Relaxed structures: BaNbO3

In BaNbO3, one Ba atom in 6 (site 1 of 2) was replaced by Cs or La. All runs used one cell of 30 atoms, in which the atoms and the lattice relaxed.

Cs substituting for Ba (site 1 of 2) in BaNbO3 (P63/mmc), 1 in 6, relaxed in LDA (Quantum ESPRESSO):
30
Lattice="5.8219 0 0 -2.9109 5.0419 0 0 0 14.1319" pbc="T T T"
Nb 0 0 0.026
O 1.451 0.838 1.15
O 4.371 0.838 1.15
O 2.911 3.366 1.15
Ba 0 3.361 1.435
Nb 2.911 1.681 2.183
Ba 0 0 3.548
O 2.911 0.1 3.526
O 1.542 2.471 3.526
O 4.28 2.471 3.526
Nb 2.911 1.681 4.889
Ba 0 3.361 5.682
O 1.43 0.825 5.871
O 4.392 0.825 5.871
O 2.911 3.391 5.871
Nb 0 0 7.055
O 0 1.682 8.185
O -1.454 4.201 8.185
O 1.454 4.201 8.185
Cs 2.911 1.681 8.412
Nb 0 3.361 9.204
Ba 0 0 10.534
O -1.313 2.603 10.655
O 1.313 2.603 10.655
O 0 4.877 10.655
Nb 0 3.361 11.997
Ba 2.911 1.681 12.698
O 0 1.672 13.029
O -1.463 4.206 13.029
O 1.463 4.206 13.029

La substituting for Ba (site 1 of 2) in BaNbO3 (P63/mmc), 1 in 6, relaxed in LDA (Quantum ESPRESSO):
30
Lattice="5.803 0 0 -2.9015 5.0256 0 0 0 13.908" pbc="T T T"
O 1.441 0.832 1.109
O 4.362 0.832 1.109
O 2.902 3.361 1.109
Ba 0 3.35 1.361
Nb 2.902 1.675 2.191
Ba 0 0 3.468
O 2.902 0.055 3.481
O 1.499 2.485 3.481
O 4.304 2.485 3.481
Nb 2.902 1.675 4.785
Ba 0 3.35 5.592
O 1.447 0.835 5.848
O 4.356 0.835 5.848
O 2.902 3.355 5.848
Nb 0 0 6.95
O 0 1.646 8.096
O -1.476 4.203 8.096
O 1.476 4.203 8.096
La 2.902 1.675 8.626
Nb 0 3.35 9.11
O 2.902 0.016 10.355
O 1.464 2.505 10.355
O 4.339 2.505 10.355
Ba 0 0 10.459
Nb 0 3.35 11.677
Ba 2.902 1.675 12.617
O 0 1.661 12.73
O -1.463 4.195 12.73
O 1.463 4.195 12.73
Nb 0 0 13.883
